Relaxed structures: HfZrTi2Si8

In HfZrTi2Si8, one Ti atom in 4 was replaced by Mg, Ta or W. All runs used one cell of 24 atoms, in which the atoms and the lattice relaxed.

Mg substituting for Ti in HfZrTi2Si8 (Cm), 1 in 4, relaxed in PBE (Quantum ESPRESSO):
24
Lattice="7.3125 0.0004 -0.001 -0.0004 -7.2699 -0.0002 -1.8269 3.6347 -7.1102" pbc="T T T"
Si -0.891 -1.818 -6.435
Si 2.722 -1.817 -6.422
Si -0.898 1.818 -6.421
Si 2.729 1.817 -6.401
Hf 0.911 -3.631 -5.587
Zr 4.574 -3.638 -5.62
Zr 0.911 -0.004 -5.588
Hf 4.573 0.004 -5.62
Si 4.544 -5.456 -3.502
Si 0.937 -5.449 -3.474
Si 2.741 -3.633 -3.477
Si 6.405 -3.613 -3.479
Si 0.918 -1.82 -3.459
Si 4.563 -1.815 -3.48
Si 2.748 -0.003 -3.479
Si 6.397 -0.022 -3.478
Ti 2.748 -5.454 -1.481
Ti 2.746 -1.816 -1.457
Ti 6.393 -1.818 -1.468
Mg 6.392 -5.452 -1.42
Si 0.951 -3.613 -0.903
Si 4.535 -3.612 -0.892
Si 0.953 -0.022 -0.904
Si 4.532 -0.023 -0.889

Ta substituting for Ti in HfZrTi2Si8 (Cm), 1 in 4, relaxed in PBE (Quantum ESPRESSO):
24
Lattice="7.2447 -0.0001 -0.0021 0.0001 -7.2561 -0.0003 -1.8091 3.6278 -7.107" pbc="T T T"
Si -0.896 -1.814 -6.411
Si 2.711 -1.814 -6.416
Si -0.911 1.814 -6.417
Si 2.726 1.813 -6.424
Hf 0.91 -3.631 -5.597
Zr 4.528 -3.621 -5.593
Zr 0.91 0.003 -5.598
Hf 4.528 -0.007 -5.59
Si 0.923 -5.439 -3.486
Si 4.513 -5.445 -3.485
Si 2.716 -3.624 -3.457
Si 6.344 -3.614 -3.482
Si 0.909 -1.817 -3.46
Si 4.528 -1.812 -3.457
Si 2.721 -0.004 -3.459
Si 6.338 -0.014 -3.48
Ti 2.714 -5.443 -1.47
Ta 6.34 -5.441 -1.485
Ti 2.715 -1.813 -1.471
Ti 6.34 -1.816 -1.468
Si 0.924 -3.617 -0.899
Si 4.51 -3.618 -0.905
Si 0.925 -0.011 -0.899
Si 4.509 -0.011 -0.904

W substituting for Ti in HfZrTi2Si8 (Cm), 1 in 4, relaxed in PBE (Quantum ESPRESSO):
24
Lattice="7.2217 -0.0004 -0.0013 0.0004 -7.2527 -0.0008 -1.8043 3.6256 -7.0745" pbc="T T T"
Si -0.907 -1.813 -6.379
Si 2.713 -1.813 -6.387
Si -0.914 1.813 -6.4
Si 2.722 1.812 -6.408
Hf 0.904 -3.629 -5.574
Zr 4.513 -3.62 -5.559
Zr 0.904 0.001 -5.575
Hf 4.513 -0.007 -5.555
Si 0.916 -5.437 -3.475
Si 4.499 -5.443 -3.454
Si 6.328 -3.618 -3.457
Si 6.323 -0.01 -3.454
Si 2.706 -3.625 -3.428
Si 0.901 -1.816 -3.437
Si 4.51 -1.811 -3.429
Si 2.711 -0.001 -3.429
Ti 2.696 -5.44 -1.454
W 6.335 -5.441 -1.525
Ti 2.707 -1.812 -1.452
Ti 6.321 -1.817 -1.453
Si 0.904 -3.629 -0.905
Si 4.514 -3.634 -0.916
Si 0.905 0.001 -0.906
Si 4.512 0.006 -0.913
